Relaxed structures from a DFT study of As on F's site in AlF3 (R-3c)

They can include metastable forms and reference structures, such as a clean host or a free molecule. Learned potentials proposed many of the starting structures, and made any amorphous part.

A periodic cell (Al38AsF113, charge -2), relaxed in r2SCAN:
152
Lattice="0 0 -12.4844 7.326 9.8692 4.1615 12.21 -1.4099 -4.1615" pbc="T T T"
Al 12.243 1.519 -14.567
F 6.308 0.345 -13.526
F 11.13 0.544 -13.528
F 8.709 1.063 -13.501
F 11.704 2.945 -13.546
F 13.661 1.512 -13.448
Al 4.884 -0.025 -12.485
Al 9.794 0.014 -12.494
Al 12.204 4.254 -12.479
Al 0.229 -0.018 -12.129
F 12.664 5.652 -11.454
F 18.114 8.063 -11.452
F 10.813 -1.03 -11.442
F 8.37 -0.361 -11.439
F 5.276 1.387 -11.424
F 10.178 1.416 -11.424
F 8.339 3.159 -11.429
F 13.197 3.189 -11.415
F 5.892 3.862 -11.436
F 10.78 3.908 -11.409
F 15.648 3.899 -11.438
F 15.655 7.42 -11.441
Al 4.868 2.81 -10.388
Al 9.776 2.803 -10.392
Al 14.638 2.815 -10.397
Al 12.21 7.036 -10.412
Al 17.098 7.043 -10.41
As 1.064 0.037 -9.634
F 6.923 -0.013 -9.352
F 8.762 1.729 -9.355
F 6.328 2.462 -9.363
F 14.217 4.227 -9.353
F 4.474 4.252 -9.374
F 11.219 5.912 -9.411
F 16.019 5.998 -9.393
F 8.805 6.593 -9.449
F 13.625 6.706 -9.352
F 11.819 8.45 -9.412
F 16.719 8.468 -9.365
F 11.731 -0.028 -9.268
F 3.878 1.814 -9.325
F 13.637 1.762 -9.324
F 11.206 2.459 -9.347
F 9.339 4.17 -9.342
F 6.313 5.979 -9.346
Al 2.329 1.492 -8.37
Al 7.339 1.395 -8.303
Al 12.209 1.385 -8.287
Al 4.874 5.641 -8.323
Al 9.784 5.583 -8.339
Al 14.64 5.634 -8.32
F 8.416 8.219 -7.668
F 10.84 9.355 -7.366
F 3.429 0.38 -7.294
F 8.367 0.359 -7.251
F 5.901 1.059 -7.278
F 7.733 2.816 -7.277
F 12.657 2.8 -7.26
F 2.897 2.857 -7.26
F 10.786 4.467 -7.31
F 5.88 4.563 -7.279
F 15.669 4.574 -7.29
F 8.337 5.265 -7.3
F 13.203 5.294 -7.291
F 10.372 6.878 -7.286
F 5.264 7.036 -7.291
F 15.075 7.031 -7.273
F 13.277 8.796 -7.308
F 13.223 0.325 -7.238
F 10.787 1.098 -7.229
F 1.033 1.281 -7.004
Al 4.832 0.015 -6.269
Al 9.724 8.275 -6.318
Al 0.03 0.026 -6.239
Al 9.827 -0.022 -6.18
Al 7.312 4.227 -6.233
Al 12.209 4.21 -6.24
Al 14.668 8.451 -6.239
F 11.195 -0.423 -5.188
F 6.272 -0.341 -5.206
F 4.442 1.414 -5.196
F 9.356 1.404 -5.155
F 14.258 1.449 -5.197
F 6.296 3.127 -5.206
F 11.202 3.163 -5.182
F 3.86 3.906 -5.175
F 8.751 3.872 -5.212
F 13.674 3.921 -5.237
F 6.856 5.561 -5.151
F 11.797 5.608 -5.192
F 16.676 5.649 -5.205
F 8.846 6.96 -5.239
F 13.646 7.386 -5.201
F 18.517 7.412 -5.195
F 6.207 7.937 -5.178
F 11.206 8.061 -5.225
F 16.084 8.109 -5.202
Al 4.863 2.814 -4.153
Al 14.653 2.858 -4.155
Al 7.392 7.05 -4.18
Al 12.191 7.048 -4.172
Al 17.11 7.056 -4.153
Al 9.753 2.84 -4.145
F 12.514 0.406 -3.436
F 2.862 -0.014 -3.072
F 7.726 0.02 -3.128
F 5.873 1.748 -3.109
F 3.439 2.46 -3.11
F 8.29 2.512 -3.117
F 13.205 2.685 -3.122
F 5.292 4.211 -3.105
F 10.163 4.281 -3.133
F 15.114 4.278 -3.138
F 8.302 5.947 -3.053
F 13.22 5.991 -3.125
F 5.916 6.678 -3.107
F 10.776 6.715 -3.102
F 15.661 6.729 -3.119
F 12.606 8.463 -3.128
F 17.496 8.469 -3.131
F 10.712 1.885 -3.036
F 7.744 8.377 -2.985
Al 7.311 1.422 -2.076
Al 4.899 5.649 -2.084
Al 9.756 5.656 -2.06
Al 14.652 5.656 -2.085
Al 2.431 1.4 -2.024
F 3.899 1.083 -1.031
F 6.898 2.827 -1.026
F 3.882 4.594 -1.036
F 8.772 4.566 -1
F 13.64 4.594 -1.041
F 6.313 5.286 -1.029
F 16.072 5.308 -1.038
F 11.191 5.361 -1.005
F 9.337 7.061 -1.023
F 14.221 7.058 -1.043
F 11.177 8.811 -1.036
F 16.046 8.805 -1.046
F 8.75 9.54 -0.982
F 1.489 0.348 -0.932
Al 7.324 4.236 0.023
Al 9.76 8.465 0.022
Al 14.637 8.477 -0.009
F 3.444 3.194 1.047
F 7.704 5.646 1.047
F 5.888 7.378 1.032
F 10.789 7.378 1.029
F 8.346 8.104 1.049
F 13.223 8.112 1.033
Al 7.319 7.088 2.126
F 6.892 8.483 3.08

A periodic cell (Al16AsF47, charge +2), relaxed in r2SCAN:
64
Lattice="-4.884 -8.4593 0 -9.768 0 0 -4.884 -2.8198 -8.323" pbc="T T T"
Al -17.028 -7.06 -8.303
Al -12.229 -7.073 -8.302
F -8.824 -7.341 -7.46
F -14.188 -9.829 -7.43
F -13.633 -3.894 -7.395
F -9.368 -9.854 -7.311
F -11.294 -8.182 -7.29
F -13.683 -7.315 -7.307
F -11.725 -5.688 -7.272
F -6.949 -5.623 -7.316
F -8.776 -3.871 -7.322
F -6.326 -3.156 -7.334
F -11.22 -3.098 -7.328
F -16.128 -8.165 -7.239
Al -12.188 -4.249 -6.377
Al -14.631 -8.438 -6.303
Al -9.833 -8.416 -6.336
Al -7.343 -4.195 -6.268
F -8.27 -8.782 -5.458
F -15.606 -9.704 -5.317
F -13.246 -8.785 -5.257
F -10.144 -7.014 -5.281
F -5.898 -4.534 -5.255
F -7.781 -2.773 -5.273
F -10.759 -9.501 -5.191
F -15.064 -7.052 -5.204
F -8.34 -5.261 -5.227
F -13.225 -5.125 -5.224
F -10.807 -4.471 -5.195
As -12.397 -1.929 -4.938
Al -12.269 -9.849 -4.207
Al -9.746 -5.625 -4.196
Al -4.88 -5.575 -4.216
F -11.86 -8.463 -3.153
F -8.704 -6.752 -3.168
F -13.627 -6.586 -3.16
F -11.162 -5.988 -3.18
F -4.481 -4.061 -3.174
F -8.848 -1.749 -3.156
F -6.295 -5.853 -3.136
F -9.263 -4.283 -3.078
F -6.539 -2.556 -3.115
F -6.748 -8.412 -2.986
F -11.188 -2.714 -2.856
F -4.353 -1.453 -2.94
Al -2.639 -1.446 -2.48
Al -12.205 -7.016 -2.141
Al -7.276 -6.901 -2.121
Al -5.16 -2.817 -2.073
Al -9.628 -2.893 -2.025
F -3.299 -2.794 -1.269
F -8.245 -8.432 -1.2
F -13.272 -8.04 -1.098
F -10.735 -7.431 -1.141
F -12.56 -5.528 -1.131
F -10.33 -1.363 -1.123
F -5.944 -7.278 -0.995
F -7.858 -5.632 -1.043
F -5.871 -4.018 -1.022
F -8.218 -3.068 -1.011
F -10.627 -3.898 -0.883
F -5.486 -1.518 -0.886
Al -4.906 -8.412 -0.04
Al -4.909 -0.015 -0.036

A periodic cell (Al16AsF47, charge +4), relaxed in r2SCAN:
64
Lattice="-4.884 -8.4593 0 -9.768 0 0 -4.884 -2.8198 -8.323" pbc="T T T"
Al -14.6 -11.161 -8.279
Al -7.334 -7.024 -8.303
Al -12.224 -4.218 -8.305
Al -9.919 -11.232 -8.244
Al -12.166 -7.146 -8.22
F -11.692 -5.615 -7.385
F -13.689 -3.938 -7.357
F -11.278 -3.039 -7.402
F -9.279 -9.904 -7.251
F -14.188 -9.798 -7.285
F -16.069 -8.101 -7.313
F -6.907 -5.581 -7.336
F -8.839 -3.881 -7.26
F -11.176 -8.164 -7.229
F -8.749 -7.388 -7.248
F -13.633 -7.286 -7.216
F -6.409 -3.079 -7.245
Al -7.329 -4.217 -6.252
Al -9.739 -8.462 -6.21
Al -14.682 -8.442 -6.244
F -10.635 -4.588 -5.263
F -15.765 -9.593 -5.224
F -10.767 -9.523 -5.194
F -13.278 -8.786 -5.187
F -8.196 -5.369 -5.194
F -5.828 -4.612 -5.227
F -7.763 -2.855 -5.162
F -8.33 -8.805 -5.136
F -15.227 -7.139 -5.124
F -10.158 -7.024 -5.115
F -13.18 -5.619 -5.137
As -12.227 -4.274 -4.492
Al -12.219 -9.85 -4.21
Al -9.522 -5.675 -4.156
Al -5.114 -5.783 -4.093
Al -7.268 -9.571 -3.999
F -11.475 -5.569 -3.324
F -11.805 -8.351 -3.177
F -4.387 -4.314 -3.192
F -11.213 -2.452 -3.186
F -9.328 -4.224 -3.084
F -6.291 -2.455 -3.134
F -3.816 -1.799 -3.14
F -8.749 -1.72 -3.105
F -6.782 -8.3 -2.988
F -13.779 -6.769 -2.993
F -8.824 -6.747 -2.991
F -6.476 -5.848 -3.019
Al -4.923 -2.87 -2.097
Al -9.771 -2.745 -2.073
Al -12.284 -7.089 -2.035
Al -7.363 -6.967 -1.929
F -10.737 -7.337 -1.15
F -5.947 -3.96 -1.095
F -10.771 -3.822 -1.07
F -10.254 -1.305 -1.083
F -13.04 -8.409 -0.959
F -8.321 -8.182 -1.019
F -5.873 -7.245 -0.956
F -12.632 -5.667 -1.045
F -7.898 -5.583 -0.958
F -3.529 -3.159 -1.048
F -5.668 -1.424 -0.968
F -8.211 -2.804 -0.94

A periodic cell (Al38AsF113, charge +4), relaxed in r2SCAN:
152
Lattice="0 0 -12.4844 7.326 9.8692 4.1615 12.21 -1.4099 -4.1615" pbc="T T T"
F 12.621 -0.039 -15.637
Al 12.161 1.403 -14.591
F 6.299 0.286 -13.565
F 11.192 0.311 -13.568
F 8.748 1.087 -13.554
F 13.623 0.991 -13.527
F 11.783 2.794 -13.521
Al 9.76 0.022 -12.519
Al 4.95 0.132 -12.462
Al 12.2 4.202 -12.502
F 3.383 -0.265 -11.569
F 10.814 -1.073 -11.488
F 8.33 -0.267 -11.474
F 10.212 1.411 -11.473
F 10.748 3.898 -11.475
F 12.627 5.629 -11.497
F 5.306 1.467 -11.402
F 3.416 3.136 -11.379
F 8.274 3.133 -11.402
F 13.223 3.159 -11.426
F 5.831 3.946 -11.364
F 15.645 3.995 -11.383
F 15.61 7.378 -11.396
F 18.026 8.126 -11.389
Al 12.19 6.984 -10.466
Al 12.16 -1.395 -10.391
Al 9.753 2.798 -10.429
Al 17.023 7.027 -10.354
Al 4.85 2.861 -10.344
Al 14.634 2.963 -10.305
F 6.865 0.001 -9.389
F 11.84 0.03 -9.402
F 3.783 1.698 -9.353
F 8.749 1.735 -9.379
F 11.181 2.507 -9.358
F 9.284 4.247 -9.399
F 11.145 5.915 -9.438
F 13.651 1.789 -9.33
F 6.257 2.476 -9.319
F 4.406 4.235 -9.285
F 14.107 4.314 -9.306
F 6.364 6.032 -9.319
F 16.027 5.958 -9.326
F 13.519 6.769 -9.299
F 8.873 7.062 -9.324
F 11.39 8.431 -9.313
F 16.654 8.439 -9.323
Al 9.742 8.466 -8.38
Al 7.325 1.403 -8.339
Al 12.2 1.432 -8.309
Al 9.811 5.498 -8.302
Al 4.883 5.672 -8.282
Al 14.595 5.682 -8.261
Al 2.481 1.706 -8.172
F 1.077 0.956 -7.398
F 10.238 7.051 -7.437
F 8.289 8.759 -7.391
F 8.302 0.32 -7.294
F 3.443 0.373 -7.338
F 5.883 1.058 -7.286
F 10.76 1.063 -7.308
F 7.761 2.817 -7.313
F 5.893 4.572 -7.297
F 8.337 5.332 -7.315
F 15.076 7.115 -7.322
F 13.173 8.825 -7.307
F 13.199 0.303 -7.239
F 12.64 2.814 -7.249
F 2.961 2.966 -7.163
F 10.789 4.542 -7.225
F 15.578 4.569 -7.226
F 13.176 5.358 -7.191
F 5.313 7.074 -7.246
Al 9.734 0.008 -6.265
Al 7.311 4.191 -6.279
Al 14.696 8.525 -6.297
Al 4.929 0.034 -6.2
Al 12.231 4.2 -6.191
F 13.762 7.367 -5.256
F 11.316 8.086 -5.322
F 6.306 -0.363 -5.187
F 11.226 -0.303 -5.238
F 4.427 1.444 -5.221
F 9.331 1.421 -5.219
F 6.303 3.142 -5.228
F 11.192 3.182 -5.162
F 8.744 3.916 -5.233
F 13.639 3.863 -5.158
F 6.828 5.581 -5.203
F 16.578 5.629 -5.159
F 8.787 7.126 -5.199
F 18.505 7.365 -5.247
F 6.311 8.066 -5.175
F 16.107 8.17 -5.241
F 14.21 1.305 -5.141
F 3.871 4.006 -5.137
F 11.793 5.66 -5.105
As 9.756 8.421 -4.482
Al 9.731 2.831 -4.183
Al 4.888 2.873 -4.166
Al 12.472 7.011 -4.2
Al 17.032 7.066 -4.178
Al 14.629 2.782 -4.115
Al 7.093 6.89 -4.097
F 10.477 7.161 -3.35
F 2.857 0.008 -3.175
F 10.14 4.337 -3.169
F 7.815 8.372 -3.214
F 12.591 8.457 -3.175
F 7.733 0.021 -3.129
F 5.871 1.774 -3.127
F 10.74 1.779 -3.123
F 13.198 2.447 -3.1
F 3.436 2.534 -3.15
F 8.313 2.54 -3.117
F 15.049 4.223 -3.097
F 5.308 4.267 -3.094
F 8.219 5.931 -3.058
F 15.59 6.735 -3.125
F 17.497 8.452 -3.129
F 13.16 5.968 -3.019
F 5.757 6.747 -3.03
Al 7.313 1.435 -2.1
Al 2.487 1.451 -2.146
Al 9.605 5.502 -1.962
Al 4.785 5.608 -2.003
Al 14.678 5.625 -2.027
F 3.925 1.083 -1.105
F 11.162 5.304 -1.121
F 9.33 7.021 -1.083
F 11.164 8.803 -1.117
F 8.748 9.488 -1.129
F 1.632 0.036 -1.005
F 6.826 2.783 -0.988
F 3.837 4.489 -1.001
F 8.685 4.463 -0.958
F 13.643 4.548 -1.026
F 6.265 5.295 -0.985
F 16.125 5.32 -1.034
F 14.223 7.041 -0.998
F 16.094 8.801 -1.015
Al 9.751 8.459 -0.043
Al 14.652 8.459 0.032
Al 19.349 8.473 0.027
Al 7.237 4.196 0.073
F 5.83 7.383 1.005
F 10.752 7.384 0.999
F 8.303 8.133 0.991
F 7.753 5.651 1.098
F 13.168 8.15 1.098
Al 7.233 7.09 2.017
F 6.836 8.517 3.067

A periodic cell (Al16AsF47, charge +4), relaxed in r2SCAN:
64
Lattice="-4.884 -8.4593 0 -9.768 0 0 -4.884 -2.8198 -8.323" pbc="T T T"
Al -7.341 -6.818 -8.296
Al -5.081 -2.88 -8.294
As -17.082 -9.843 -7.723
F -16.045 -8.101 -7.352
F -11.675 -5.756 -7.377
F -14.329 -9.933 -7.275
F -9.394 -9.837 -7.341
F -11.203 -8.17 -7.317
F -11.189 -3.267 -7.261
F -13.613 -7.409 -7.242
F -8.682 -7.448 -7.236
F -6.812 -5.592 -7.209
F -8.748 -4.018 -7.247
F -6.396 -3.119 -7.203
F -13.562 -3.704 -7.081
Al -12.192 -4.567 -6.308
Al -14.549 -8.451 -6.175
Al -9.883 -8.397 -6.173
Al -7.34 -4.237 -6.125
F -15.797 -9.586 -5.311
F -8.361 -8.984 -5.269
F -10.81 -9.552 -5.205
F -15.136 -7.087 -5.183
F -10.257 -7.004 -5.176
F -13.253 -5.384 -5.211
F -8.357 -5.352 -5.183
F -5.881 -4.522 -5.159
F -7.856 -2.84 -5.166
F -13.225 -8.817 -5.118
F -10.887 -4.515 -5.147
Al -9.761 -5.615 -4.125
Al -4.958 -5.646 -4.142
Al -7.335 -1.487 -4.137
Al -7.282 -9.69 -3.994
F -6.315 -2.555 -3.157
F -11.191 -2.444 -3.183
F -3.84 -1.827 -3.205
F -11.722 -8.523 -3.087
F -6.807 -8.325 -3.115
F -13.736 -6.789 -3.103
F -8.813 -6.755 -3.104
F -11.229 -5.935 -3.076
F -6.37 -5.888 -3.084
F -4.381 -4.29 -3.112
F -9.339 -4.225 -3.115
F -8.754 -1.716 -3.052
Al -12.245 -7.091 -2.309
Al -7.347 -6.974 -2.074
Al -4.916 -2.881 -2.127
Al -9.756 -2.837 -2.085
F -8.293 -8.165 -1.066
F -5.904 -3.97 -1.099
F -10.86 -3.884 -1.083
F -5.304 -1.404 -1.096
F -5.896 -7.376 -1.032
F -7.877 -5.686 -1.013
F -8.372 -3.18 -0.997
F -3.506 -3.126 -1.025
F -10.198 -1.446 -0.979
F -13.152 -8.095 -0.877
F -10.898 -7.388 -0.881
F -12.639 -5.782 -0.881
Al -7.335 -4.311 -0.072
Al -4.704 -0.15 -0.003

A periodic cell (Al16AsF47, charge +4), relaxed in r2SCAN:
64
Lattice="-4.884 -8.4593 0 -9.768 0 0 -4.884 -2.8198 -8.323" pbc="T T T"
F -11.272 -8.221 -7.415
F -13.644 -7.335 -7.289
F -8.798 -7.214 -7.273
F -6.89 -5.498 -7.339
F -8.756 -3.83 -7.255
F -11.179 -3.218 -7.318
F -14.279 -9.833 -7.221
F -16.159 -8.027 -7.179
F -11.697 -5.733 -7.207
F -13.662 -3.68 -7.113
F -6.077 -2.901 -7.115
F -9.022 -9.657 -6.643
Al -9.95 -8.127 -6.372
Al -14.664 -8.386 -6.26
Al -11.97 -4.324 -6.216
Al -7.468 -4.281 -6.193
As -4.801 -2.679 -5.477
F -5.872 -4.548 -5.256
F -10.79 -9.379 -5.189
F -13.251 -8.766 -5.176
F -15.03 -6.988 -5.185
F -13.185 -5.166 -5.18
F -12.475 -2.76 -5.192
F -7.643 -2.79 -5.18
F -15.731 -9.42 -5.149
F -10.187 -7.014 -5.116
F -8.295 -5.379 -5.142
F -10.633 -4.526 -5.119
Al -12.339 -9.779 -4.063
Al -14.595 -5.692 -4.088
Al -9.694 -5.635 -4.021
Al -11.895 -1.471 -3.893
F -3.829 -1.639 -3.404
F -4.478 -4.103 -3.231
F -6.245 -2.385 -3.193
F -11.815 -8.418 -3.06
F -8.72 -6.821 -3.116
F -6.284 -5.952 -3.1
F -11.165 -5.901 -3.066
F -8.848 -1.748 -3.08
F -6.79 -8.476 -2.986
F -13.593 -6.665 -3.044
F -9.15 -4.269 -3.029
F -11.152 -2.716 -3.023
Al -12.147 -6.972 -2.018
Al -7.306 -6.988 -2.035
Al -9.69 -2.936 -1.997
Al -4.886 -2.78 -2.027
F -7.802 -5.553 -1.108
F -3.376 -3.107 -1.141
F -5.204 -1.319 -1.113
F -10.728 -7.312 -1.013
F -5.819 -7.288 -0.964
F -12.659 -5.604 -0.963
F -10.671 -3.977 -0.957
F -5.883 -3.849 -1.037
F -8.267 -2.985 -0.957
F -10.283 -1.49 -1.018
F -13.165 -8.092 -0.945
F -8.231 -8.062 -0.945
Al -9.766 -0.083 -0.225
Al -9.732 -8.381 -0.005
Al -12.173 -4.168 -0.007
Al -7.367 -4.206 -0.047

A periodic cell (Al16AsF47, charge +3, atomic moments summing to 0.6 μB), relaxed in r2SCAN:
64
Lattice="-4.884 -8.4593 0 -9.768 0 0 -4.884 -2.8198 -8.323" pbc="T T T"
Al -14.668 -11.232 -8.31
F -11.64 -5.747 -7.364
F -14.189 -9.859 -7.283
F -11.235 -8.178 -7.299
F -16.093 -8.133 -7.289
F -8.762 -7.391 -7.286
F -6.951 -5.632 -7.276
F -8.824 -3.88 -7.278
F -13.655 -7.324 -7.241
F -13.623 -3.865 -7.157
F -6.291 -3.188 -7.225
F -11.25 -3.143 -7.216
F -9.384 -9.944 -7.101
Al -12.084 -4.448 -6.378
Al -14.653 -8.467 -6.286
Al -9.806 -8.349 -6.262
Al -7.423 -4.234 -6.268
F -15.674 -9.603 -5.236
F -8.317 -8.902 -5.171
F -13.253 -8.774 -5.187
F -15.15 -7.125 -5.176
F -10.192 -6.984 -5.215
F -13.23 -5.273 -5.212
F -8.366 -5.255 -5.174
F -5.849 -4.632 -5.235
F -7.667 -2.799 -5.176
F -10.773 -9.415 -5.11
F -10.854 -4.508 -5.138
As -4.54 -2.855 -4.991
Al -12.308 -9.815 -4.107
Al -14.686 -5.805 -4.14
Al -9.775 -5.617 -4.102
Al -7.138 -9.615 -4.02
F -4.479 -4.095 -3.315
F -3.886 -1.784 -3.251
F -13.649 -6.706 -3.085
F -8.734 -6.728 -3.141
F -11.204 -5.982 -3.096
F -6.318 -5.895 -3.061
F -9.36 -4.211 -3.089
F -11.261 -2.458 -3.139
F -6.29 -2.447 -3.109
F -8.823 -1.736 -3.099
F -11.833 -8.466 -3.047
F -6.75 -8.321 -3.019
Al -12.204 -7.029 -2.029
Al -7.364 -6.97 -2.006
Al -9.778 -2.824 -2.04
Al -4.973 -2.806 -1.919
F -8.351 -8.148 -1.06
F -5.92 -4.009 -1.09
F -3.482 -3.143 -1.069
F -13.243 -8.08 -0.965
F -10.795 -7.353 -0.985
F -12.677 -5.604 -1.046
F -7.911 -5.631 -1.019
F -10.798 -3.87 -1.034
F -8.328 -3.123 -1.009
F -10.215 -1.39 -1.022
F -5.372 -1.383 -1.004
F -5.937 -7.288 -0.935
Al -4.93 -8.435 -0.032
Al -7.378 -4.293 -0.024
Al -12.205 -4.228 -0.001

A periodic cell (Al38AsF113, charge +3, atomic moments summing to 0.6 μB), relaxed in r2SCAN:
152
Lattice="0 0 -12.4844 7.326 9.8692 4.1615 12.21 -1.4099 -4.1615" pbc="T T T"
F 12.594 -0.074 -15.49
Al 12.183 1.504 -14.621
F 6.312 0.327 -13.551
F 8.744 1.058 -13.559
F 11.209 0.406 -13.493
F 13.665 0.912 -13.53
F 11.843 2.812 -13.503
Al 4.897 -0.002 -12.512
Al 9.664 0.03 -12.471
Al 12.236 4.246 -12.447
F 5.296 1.402 -11.469
F 10.2 1.376 -11.452
F 8.341 3.116 -11.498
F 5.901 3.91 -11.473
F 15.63 7.401 -11.463
F 10.823 -1.051 -11.447
F 8.306 -0.358 -11.435
F 3.42 -0.347 -11.395
F 13.252 3.156 -11.426
F 10.795 3.856 -11.446
F 15.666 3.956 -11.404
F 12.676 5.647 -11.433
F 18.16 8.074 -11.394
Al 4.916 2.84 -10.465
Al 17.002 7.012 -10.463
Al 9.753 2.785 -10.429
Al 12.214 7.048 -10.399
Al 14.65 2.947 -10.311
Al 12.125 -1.393 -10.233
F 6.855 -0.018 -9.371
F 11.796 0.056 -9.369
F 3.869 1.696 -9.422
F 8.74 1.693 -9.411
F 13.64 1.784 -9.358
F 6.3 2.47 -9.391
F 11.181 2.482 -9.357
F 4.423 4.185 -9.355
F 9.273 4.165 -9.413
F 11.199 5.903 -9.43
F 6.307 5.954 -9.378
F 8.766 6.674 -9.371
F 16.78 8.439 -9.353
F 14.17 4.305 -9.315
F 16.091 5.997 -9.339
F 13.641 6.754 -9.334
F 11.743 8.436 -9.332
Al 7.31 1.384 -8.358
Al 9.769 5.515 -8.412
Al 12.21 1.473 -8.282
Al 4.872 5.621 -8.344
Al 14.628 5.682 -8.273
Al 2.646 1.67 -8.212
F 3.382 0.35 -7.352
F 1.003 1.014 -7.442
F 10.299 6.906 -7.381
F 8.305 0.317 -7.305
F 13.207 0.349 -7.284
F 5.843 1.076 -7.323
F 10.773 1.07 -7.279
F 7.761 2.781 -7.33
F 12.664 2.846 -7.259
F 5.887 4.543 -7.321
F 10.776 4.495 -7.326
F 15.673 4.596 -7.281
F 8.351 5.274 -7.306
F 5.314 7.042 -7.288
F 15.084 7.069 -7.257
F 13.188 8.789 -7.279
F 2.964 2.953 -7.185
F 13.202 5.347 -7.237
F 8.373 8.82 -7.175
Al 9.908 8.224 -6.413
Al 9.73 0.004 -6.264
Al 7.322 4.159 -6.312
Al 4.882 0.013 -6.24
Al 12.197 4.246 -6.228
Al 14.613 8.445 -6.215
F 4.406 1.449 -5.262
F 6.878 5.576 -5.263
F 6.295 -0.314 -5.214
F 11.168 -0.336 -5.185
F 9.329 1.413 -5.22
F 14.224 1.416 -5.203
F 6.295 3.136 -5.247
F 11.19 3.167 -5.197
F 8.736 3.896 -5.226
F 13.625 3.913 -5.176
F 16.668 5.626 -5.194
F 11.722 5.671 -5.213
F 18.497 7.327 -5.213
F 8.759 7.417 -5.229
F 13.59 7.384 -5.195
F 6.389 8.047 -5.249
F 16.066 8.11 -5.189
F 11.119 8.162 -5.164
F 3.866 3.976 -5.14
As 7.693 9.792 -4.973
Al 4.877 2.836 -4.174
Al 9.74 2.828 -4.191
Al 14.673 2.838 -4.186
Al 7.314 6.834 -4.177
Al 12.203 7.027 -4.125
Al 17.042 7.022 -4.123
F 7.738 8.576 -3.325
F 5.872 1.74 -3.161
F 2.816 0.004 -3.135
F 7.742 0 -3.141
F 10.764 1.74 -3.14
F 3.455 2.484 -3.127
F 8.325 2.483 -3.141
F 13.251 2.456 -3.124
F 5.335 4.249 -3.137
F 10.191 4.221 -3.126
F 15.074 4.226 -3.118
F 8.365 5.979 -3.115
F 13.197 5.957 -3.105
F 5.918 6.737 -3.123
F 10.76 6.709 -3.112
F 15.625 6.711 -3.104
F 12.581 8.473 -3.129
F 17.518 8.456 -3.134
Al 2.442 1.428 -2.093
Al 7.295 1.415 -2.124
Al 4.879 5.628 -2.073
Al 14.637 5.628 -2.065
Al 9.811 5.611 -2.048
F 6.89 2.816 -1.072
F 3.883 4.553 -1.057
F 8.774 4.554 -1.056
F 6.335 5.31 -1.067
F 9.345 7.046 -1.052
F 11.158 8.838 -1.067
F 16.066 8.795 -1.052
F 8.738 9.507 -1.107
F 1.427 0.358 -1.004
F 3.849 1.045 -1.036
F 13.656 4.545 -1.025
F 11.228 5.292 -1.022
F 16.081 5.294 -1.039
F 14.201 7.049 -1.039
Al 19.508 8.457 -0.075
Al 7.337 4.217 -0.032
Al 9.774 8.438 0.013
Al 14.613 8.475 -0.025
F 3.454 3.156 1.03
F 7.762 5.619 1.02
F 10.788 7.385 1.032
F 8.322 8.111 1.025
F 13.203 8.14 1.046
F 5.885 7.391 1.057
Al 7.33 7.006 2.062
F 6.941 8.418 3.153

A periodic cell (Al16AsF47, charge +3, atomic moments summing to 0.6 μB), relaxed in r2SCAN:
64
Lattice="-4.884 -8.4593 0 -9.768 0 0 -4.884 -2.8198 -8.323" pbc="T T T"
Al -9.755 -11.231 -8.307
F -16.039 -8.119 -7.354
F -8.759 -7.402 -7.364
F -14.171 -9.859 -7.318
F -11.201 -8.23 -7.331
F -11.576 -5.777 -7.337
F -6.927 -5.624 -7.346
F -8.783 -3.896 -7.287
F -11.199 -3.132 -7.265
F -6.295 -3.145 -7.304
F -9.251 -9.9 -7.213
F -13.601 -7.33 -7.238
F -13.601 -3.892 -7.234
Al -12.117 -4.406 -6.528
Al -14.628 -8.48 -6.306
Al -9.767 -8.448 -6.292
Al -7.311 -4.209 -6.294
F -15.756 -9.601 -5.302
F -10.167 -6.987 -5.292
F -5.855 -4.625 -5.27
F -10.744 -9.485 -5.204
F -13.266 -8.812 -5.197
F -8.318 -8.693 -5.191
F -15.146 -7.132 -5.209
F -8.302 -5.286 -5.223
F -13.143 -5.239 -5.188
F -10.85 -4.491 -5.173
F -7.705 -2.823 -5.223
Al -12.19 -9.857 -4.213
Al -5.029 -5.754 -4.199
Al -9.619 -5.724 -4.163
Al -7.246 -9.482 -4.104
As -12.297 -3.941 -3.619
F -13.629 -6.649 -3.171
F -11.147 -6.047 -3.212
F -4.502 -4.216 -3.205
F -6.271 -2.462 -3.154
F -11.117 -2.317 -3.159
F -3.733 -1.816 -3.238
F -11.789 -8.464 -3.137
F -8.697 -6.791 -3.124
F -6.366 -5.889 -3.076
F -9.412 -4.23 -3.136
F -8.7 -1.767 -3.12
F -6.685 -8.308 -3.037
Al -12.198 -7.105 -2.076
Al -7.298 -6.992 -1.979
Al -9.61 -2.779 -2.005
Al -4.986 -2.783 -2.022
F -3.44 -3.174 -1.19
F -8.274 -8.17 -1.056
F -10.74 -7.383 -1.061
F -12.573 -5.605 -1.145
F -5.876 -3.981 -1.085
F -10.773 -3.816 -1.112
F -13.203 -8.109 -1.019
F -5.857 -7.274 -0.968
F -7.884 -5.64 -1.028
F -8.233 -3.142 -0.988
F -10.126 -1.374 -1.032
F -5.315 -1.387 -1.037
Al -9.718 -8.427 -0.016
Al -7.299 -4.332 -0.011
Al -12.189 -4.229 -0.02
